Crystal record: La2Fe2SiGe3 (Cm)

This crystal was derived from LaFeSi2 (P21/m) by replacing 75% of the Si by Ge in an ordered pattern, then rearranging the Ge and Si atoms into a pattern of space group Cm.

Method
The geometry is from r2SCAN (500 eV cutoff) under symmetry constraints. Single-point runs followed with the hybrid HSE06. Values from PBEsol follow a separate relaxation.

Computing times, on virtual CPUs of a shared Intel Xeon server
Method | k-points | One run
r2SCAN | 5×5×4 | 3.3 min on 2 CPUs
PBEsol | 5×5×4 | 2.3 min on 2 CPUs
r2SCAN+rVV10 | 5×5×4 | 3.8 min on 1 CPU
HSE06 | 5×5×4 | 3.3 min on 8 CPUs
One run is the wall time to compute the 16-atom cell from scratch, at fixed geometry with those k-points, plus any analysis of its bands, orbitals and charges, which differs between methods.

The properties listed below are for a state with no moment on Fe. HSE06 tends to make a metal's bands too wide and its moments too large, so a GGA is often nearer to measurement. The density of states is a broadened average over interpolated bands, and can be 20% or more from the value at the Fermi level itself. The k-mesh alone can make changes of about 3% in the density of states, so its trend here is hardly resolved.

Structure
The crystal is monoclinic (Cm). Its primitive cell in extended XYZ format, in Å:
16
Lattice="-4.4346 4.2401 0.0149 -4.4346 -4.2401 0.0149 2.3944 0 8.0299" pbc="T T T"
Ge -4.317 -1.116 7.245
Ge 0.118 -1.004 7.23
Ge -6.597 1.06 0.87
Ge -1.854 -1.045 4.025
Ge -6.289 -1.075 4.04
Ge -4.605 1.06 4.034
Si -2.191 1.06 0.832
Si -0.223 1.06 4.01
Fe -4.006 -1.114 4.887
Fe -4.006 3.234 4.887
Fe -2.535 -3.18 3.205
Fe -2.46 1.06 3.096
La -4.352 -1.077 1.695
La -4.352 3.197 1.695
La -2.126 -3.18 6.358
La -2.158 1.06 6.359

Properties
Property | Method and value
Formation energy (eV/atom) | r2SCAN gives −0.477, PBEsol gives −0.650
Volume per atom (Å³) | r2SCAN gives 18.89, PBEsol gives 18.40
Density of states within 0.4 eV of E_F (states/eV per atom) | r2SCAN gives 0.54, HSE06 gives 0.36, PBEsol gives 0.60

It has no band gap in r2SCAN. It has none in HSE06 either.

Stability
At 0 K, the machine-learned potential PET-OMat-S finds no imaginary vibration at the zone centre. In r2SCAN another ordering, of space group Pm, lies 32 meV/atom lower.